Trigonal Al2B2N3Sb from first principles

This crystal was built from Al2B2N3P (R3m; itself made from BN by substitution) by replacing P by Sb.

Quantum ESPRESSO relaxed the cell in PBE+D3(BJ), with GBRV 1.5 ultrasoft PBE pseudopotentials, cutoffs of 40 Ry for the orbitals and 320 Ry for the density, and Gaussian smearing of 0.1 eV.

Computing times, on virtual CPUs of a shared server
Method | k-points | One run
PBE+D3(BJ) (Quantum ESPRESSO) | 14×14×14 | 2.4 min on 8 CPUs
One run is the wall time to compute the 8-atom cell from scratch, at fixed geometry with those k-points, plus any analysis of its bands, orbitals and charges, which differs between methods.

A machine-learned potential finds that this structure, once disturbed, distorts and gains at least 29 meV per atom. The density of states is a broadened average over interpolated bands, and can be 20% or more from the value at the Fermi level itself.

data_Al2B2N3Sb
_symmetry_space_group_name_H-M 'R3m'
_symmetry_Int_Tables_number 160
_cell_length_a 2.832
_cell_length_b 2.832
_cell_length_c 38.184
_cell_angle_alpha 90
_cell_angle_beta 90
_cell_angle_gamma 120
loop_
_atom_site_label
_atom_site_fract_x
_atom_site_fract_y
_atom_site_fract_z
B1 0 0 0.9818
B2 0 0 0.5274
N1 0 0 0.6614
N2 0 0 0.2054
N3 0 0 0.9412
Al1 0 0 0.7124
Al2 0 0 0.2557
Sb1 0 0 0.4646

Method | Formation energy (eV/atom) | Volume per atom (Å³) | Density of states at E_F (states/eV per atom)
PBE+D3(BJ) | −0.488 | 11.05 | 0.11

It has no band gap in PBE+D3(BJ).